Relaxed structures: Ga3AlP2As2

In Ga3AlP2As2, a fraction x of the P atoms was replaced by Sb. Every composition used one cell of 8 atoms with 2 of these sites, and the atoms and the lattice relaxed.

Ga3AlP2As2 (Pm), relaxed in PBEsol (VASP):
{"group": "Pm", "cell": {"a": 5.541, "b": 3.929, "c": 7.865, "beta": 90.03}, "sites": [["Al", "1a", 0.9917, 0, 0.9928], ["As", "1a", 0.7505, 0, 0.2541], ["As", "1b", 0.2515, 0.5, 0.9962], ["Ga", "1a", 0.0082, 0, 0.5069], ["Ga", "1b", 0.4913, 0.5, 0.258], ["Ga", "1b", 0.5083, 0.5, 0.7424], ["P", "1a", 0.7495, 0, 0.7453], ["P", "1b", 0.2491, 0.5, 0.5041]]}
